Relaxed structures: PdPtSn8

Films of PdPtSn8 with (100) faces were cut to different thicknesses. Each has the bulk's composition, and bare surfaces. Indices refer to the conventional cell of the ordered crystal (C222). The in-plane lattice was held at the bulk's, and all atoms relaxed.

The (100) surface of PdPtSn8 (C222), 6.4 Å film, relaxed in PBEsol:
20
Lattice="11.4145 0 0 0 6.4078 0 0 0 18.3607" pbc="T T F"
Sn 4.617 1.42 7.035
Sn 10.318 1.785 7.046
Sn 1.096 4.623 7.046
Sn 6.797 4.988 7.035
Sn 7.55 1.479 8.039
Sn 1.84 1.693 8.033
Sn 9.575 4.714 8.033
Sn 3.864 4.929 8.039
Pd 0 0 8.958
Pt 5.707 3.204 8.955
Pd 5.707 0 9.403
Pt 0 3.204 9.406
Sn 9.571 1.479 10.321
Sn 3.867 1.693 10.328
Sn 7.547 4.714 10.328
Sn 1.843 4.929 10.321
Sn 1.09 1.42 11.325
Sn 6.804 1.785 11.315
Sn 4.611 4.623 11.315
Sn 10.324 4.988 11.325

The (100) surface of PdPtSn8 (C222), 9.6 Å film, relaxed in PBEsol:
30
Lattice="11.4145 0 0 0 6.4078 0 0 0 21.5748" pbc="T T F"
Sn 4.778 1.2 6.344
Sn 6.637 5.208 6.344
Sn 10.483 2.033 6.373
Sn 0.932 4.375 6.373
Pd 0 0 7.789
Pt 5.707 3.204 7.801
Sn 7.113 0.975 8.494
Sn 1.405 2.219 8.516
Sn 10.01 4.188 8.516
Sn 4.301 5.433 8.494
Sn 9.907 1.191 9.661
Sn 4.194 2.018 9.687
Sn 7.221 4.39 9.687
Sn 1.507 5.217 9.661
Pd 5.707 0 10.787
Pt 0 3.204 10.787
Sn 1.507 1.191 11.914
Sn 7.221 2.018 11.888
Sn 4.194 4.39 11.888
Sn 9.907 5.217 11.914
Sn 4.301 0.975 13.081
Sn 10.01 2.219 13.059
Sn 1.405 4.188 13.059
Sn 7.113 5.433 13.081
Pd 0 0 13.786
Pt 5.707 3.204 13.774
Sn 6.637 1.2 15.231
Sn 0.932 2.033 15.202
Sn 10.483 4.375 15.202
Sn 4.778 5.208 15.231

The (100) surface of PdPtSn8 (C222), 12.9 Å film, relaxed in PBEsol:
40
Lattice="11.4145 0 0 0 6.4078 0 0 0 24.789" pbc="T T F"
Sn 4.746 1.203 6.372
Sn 6.669 5.205 6.372
Sn 10.437 2.033 6.53
Sn 0.978 4.375 6.53
Pt 5.707 3.204 7.796
Pd 0 0 7.899
Sn 7.154 0.995 8.456
Sn 4.26 5.413 8.456
Sn 1.41 2.198 8.622
Sn 10.004 4.21 8.622
Sn 9.885 1.218 9.742
Sn 4.202 1.985 9.655
Sn 7.213 4.422 9.655
Sn 1.53 5.19 9.742
Pd 5.707 0 10.77
Pt 0 3.204 10.887
Sn 7.173 2.139 11.78
Sn 4.242 4.269 11.78
Sn 1.43 1.068 11.902
Sn 9.985 5.34 11.902
Sn 4.278 1.068 12.888
Sn 7.137 5.34 12.888
Sn 9.949 2.139 13.009
Sn 1.465 4.269 13.009
Pt 5.707 3.204 13.902
Pd 0 0 14.019
Sn 7.237 1.218 15.047
Sn 4.177 5.19 15.047
Sn 1.505 1.985 15.134
Sn 9.909 4.422 15.134
Sn 4.297 2.198 16.167
Sn 7.117 4.21 16.167
Sn 9.967 0.995 16.333
Sn 1.447 5.413 16.333
Pd 5.707 0 16.89
Pt 0 3.204 16.993
Sn 6.685 2.033 18.259
Sn 4.73 4.375 18.259
Sn 0.962 1.203 18.417
Sn 10.453 5.205 18.417
